Relaxed structures: CuGaS2

In CuGaS2, one Cu atom in 8 was replaced by Fe or Pd. All runs used one cell of 32 atoms, in which the atoms and the lattice relaxed.

Fe substituting for Cu in CuGaS2 (I-42d), 1 in 8, spin-polarized, relaxed in r2SCAN:
{"group": "I-4", "cell": {"a": 7.53, "c": 21.049}, "sites": [["Cu", "2a", 0, 0, 0], ["Cu", "2c", 0, 0.5, 0.25], ["Cu", "2d", 0, 0.5, 0.75], ["Cu", "8g", 0.2493, 0.2501, 0.6248], ["Fe", "2b", 0, 0, 0.5], ["Ga", "4e", 0, 0, 0.2503], ["Ga", "4f", 0, 0.5, 0.5001], ["Ga", "8g", 0.2487, 0.7507, 0.1256], ["S", "8g", 0.0002, 0.7498, 0.6875], ["S", "8g", 0.0004, 0.2499, 0.9375], ["S", "8g", 0.0007, 0.2498, 0.4372], ["S", "8g", 0.0015, 0.2496, 0.1878]]}

Fe substituting for Cu in CuGaS2 (I-42d), 1 in 8, spin-polarized, relaxed in PBEsol:
{"group": "I-4", "cell": {"a": 7.469, "c": 20.982}, "sites": [["Cu", "2a", 0, 0, 0], ["Cu", "2c", 0, 0.5, 0.25], ["Cu", "2d", 0, 0.5, 0.75], ["Cu", "8g", 0.2487, 0.2493, 0.6245], ["Fe", "2b", 0, 0, 0.5], ["Ga", "4e", 0, 0, 0.2498], ["Ga", "4f", 0, 0.5, 0.5], ["Ga", "8g", 0.2494, 0.75, 0.1254], ["S", "8g", 0.0018, 0.7556, 0.438], ["S", "8g", 0.0018, 0.7524, 0.9374], ["S", "8g", 0.0023, 0.2522, 0.6877], ["S", "8g", 0.0041, 0.2526, 0.1874]]}

Pd substituting for Cu in CuGaS2 (I-42d), 1 in 8, spin-polarized, relaxed in r2SCAN:
{"group": "I-4", "cell": {"a": 7.549, "c": 21.082}, "sites": [["Cu", "2a", 0, 0, 0], ["Cu", "2c", 0, 0.5, 0.25], ["Cu", "2d", 0, 0.5, 0.75], ["Cu", "8g", 0.2478, 0.7509, 0.8741], ["Ga", "4e", 0, 0, 0.2515], ["Ga", "4f", 0, 0.5, 0.0003], ["Ga", "8g", 0.2475, 0.7508, 0.1253], ["Pd", "2b", 0, 0, 0.5], ["S", "8g", 0.0005, 0.2479, 0.1887], ["S", "8g", 0.0007, 0.2501, 0.9377], ["S", "8g", 0.0013, 0.7489, 0.687], ["S", "8g", 0.0018, 0.7415, 0.4344]]}

Pd substituting for Cu in CuGaS2 (I-42d), 1 in 8, spin-polarized, relaxed in PBEsol (doubtful):
{"group": "I-4", "cell": {"a": 7.471, "c": 21.116}, "sites": [["Cu", "2a", 0, 0, 0], ["Cu", "2c", 0, 0.5, 0.25], ["Cu", "2d", 0, 0.5, 0.75], ["Cu", "8g", 0.2463, 0.7512, 0.8738], ["Ga", "4e", 0, 0, 0.2517], ["Ga", "4f", 0, 0.5, 0.0007], ["Ga", "8g", 0.2477, 0.7503, 0.1253], ["Pd", "2b", 0, 0, 0.5], ["S", "8g", 0.0013, 0.7523, 0.9378], ["S", "8g", 0.0013, 0.2538, 0.687], ["S", "8g", 0.0027, 0.2501, 0.1889], ["S", "8g", 0.0053, 0.7458, 0.4342]]}
